Relaxed structures: CuI

The crystal structure of CuI was changed from P-3m1 to wurtzite, zinc blende or rocksalt. The composition was held, and the atoms and the lattice relaxed within each structure's symmetry.

CuI (P-3m1), relaxed in PBE+D3(BJ) (GPAW):
{"group": "P-3m1", "cell": {"a": 4.088, "c": 7.135}, "sites": [["Cu", "2d", "1/3", "2/3", 0.4062], ["I", "2d", "1/3", "2/3", 0.7714]]}

CuI (P-3m1), relaxed in PBE+D2 (Quantum ESPRESSO):
{"group": "P-3m1", "cell": {"a": 4.083, "c": 7.091}, "sites": [["Cu", "2d", "1/3", "2/3", 0.4019], ["I", "2d", "1/3", "2/3", 0.7699]]}

CuI (P-3m1), relaxed in LDA (SIESTA):
{"group": "P-3m1", "cell": {"a": 4.027, "c": 7.073}, "sites": [["Cu", "2d", "1/3", "2/3", 0.406], ["I", "2d", "1/3", "2/3", 0.7717]]}

CuI (P63mc), relaxed in PBE+D2 (Quantum ESPRESSO):
{"group": "P6_3mc", "cell": {"a": 4.193, "c": 6.901}, "sites": [["Cu", "2b", "1/3", "2/3", 0.3738], ["I", "2b", "1/3", "2/3", 0.0012]]}

CuI (P63mc), relaxed in LDA (SIESTA):
{"group": "P6_3mc", "cell": {"a": 4.176, "c": 6.88}, "sites": [["Cu", "2b", "1/3", "2/3", 0.3736], ["I", "2b", "1/3", "2/3", 0.0014]]}

CuI (F-43m), relaxed in r2SCAN+D3(BJ) (VASP):
{"group": "F-43m", "cell": {"a": 5.977}, "sites": [["Cu", "4c", 0.25, 0.25, 0.25], ["I", "4a", 0, 0, 0]]}

CuI (F-43m), relaxed in PBE+D2 (Quantum ESPRESSO):
{"group": "F-43m", "cell": {"a": 5.947}, "sites": [["Cu", "4c", 0.25, 0.25, 0.25], ["I", "4a", 0, 0, 0]]}

CuI (Fm-3m), relaxed in r2SCAN+D3(BJ) (VASP):
{"group": "Fm-3m", "cell": {"a": 5.661}, "sites": [["Cu", "4a", 0, 0, 0], ["I", "4b", 0, 0, 0.5]]}

CuI (Fm-3m), relaxed in PBE+D2 (Quantum ESPRESSO):
{"group": "Fm-3m", "cell": {"a": 5.631}, "sites": [["Cu", "4a", 0, 0, 0], ["I", "4b", 0, 0, 0.5]]}

CuI (Fm-3m), relaxed in LDA (SIESTA):
{"group": "Fm-3m", "cell": {"a": 5.574}, "sites": [["Cu", "4a", 0, 0, 0], ["I", "4b", 0, 0, 0.5]]}
